Computed properties of Fe3Te4 (C2/m)

This crystal was derived from Fe3Se4 (C2/m) by replacing Se by Te.

Structure relaxed by PBEsol in the program VASP. Relaxed separately: the machine-learned potential PET-OMat-S.

Computing times, on virtual CPUs of a shared Intel Xeon server
Method | k-points | One run
PBEsol (VASP) | 11×7×11 | 2.8 min on 12 CPUs
PET-OMat-S | n/a | under 1 s on 1 CPU
One run is the wall time to compute the 7-atom cell from scratch, at fixed geometry with those k-points, plus any analysis of its bands, orbitals and charges, which differs between methods.

The density of states is a broadened average over interpolated bands, and can be 20% or more from the value at the Fermi level itself. Bulk Fe3Te4 was computed with parallel spins. At its relaxed geometry under PBEsol, one antiparallel start ends about 15 meV per magnetic atom lower, so the moment, gap and stability given are not the ground state's.

The crystal is monoclinic, C2/m (No. 12), with a = 12.245 Å, b = 3.936 Å, c = 6.670 Å, β = 122.8°. Its sites are Fe 2a (0, 0, 0), 4i (0.2434, 0, 0.249); Te 4i (0.3705, 0, 0.043), 4i (0.1301, 0, 0.475).

At 0 K, PET-OMat-S finds no imaginary vibration in a supercell of 56 atoms.

Property | PBEsol | PET-OMat-S
Formation energy (eV/atom) | −0.090 | −0.032
Spin moment per atom (μB) | 0.52 | n/a
Volume per atom (Å³) | 19.29 | 19.95
Bulk modulus (GPa) | n/a | 73
Density of states at E_F (states/eV per atom) | 0.81 | n/a

It has no band gap in PBEsol, and the states at the Fermi level are mainly Fe d.